Relaxed structures: Cd2SbPS6

Sheets with different numbers of (001) layers were taken from layered Cd2SbPS6, stacked as in the bulk. Indices refer to the conventional cell of the ordered crystal (Cm). Each sheet stands free in vacuum, and its atoms and in-plane lattice relaxed.

A sheet of Cd2SbPS6 (Cm), 1 layer, relaxed in PBE+D3(BJ) (VASP):
10
Lattice="6.3454 0 0 -3.1727 5.4953 0 0 0 16.5199" pbc="T T F"
S 1.975 0 6.493
S -0.988 1.711 6.493
S 2.185 3.784 6.493
P 0 0 7.019
Cd 3.173 1.832 8.205
Cd 0 3.664 8.205
Sb 0 0 9.533
S 4.052 0 10.032
S 1.147 1.986 10.032
S -2.026 3.509 10.032

A sheet of Cd2SbPS6 (Cm), 2 layers, relaxed in PBE+D3(BJ) (VASP):
20
Lattice="6.3434 0 0 -3.1717 5.4962 0 0 0 23.0348" pbc="T T F"
S 1.988 0 6.469
S -0.969 1.706 6.463
S 2.203 3.79 6.463
P 0.017 0 7.011
Cd 3.177 1.844 8.156
Cd 0.005 3.652 8.156
Sb 0.011 0 9.534
S 4.043 0 9.956
S 1.154 1.995 9.998
S -2.017 3.501 9.998
S 6.234 0 13.041
S 3.271 1.716 13.05
S 0.1 3.781 13.05
P 4.253 0 13.564
Cd 1.114 1.839 14.752
Cd -2.057 3.657 14.752
Sb 4.282 0 16.078
S 1.988 0 16.578
S -0.91 1.983 16.578
S 2.262 3.513 16.578
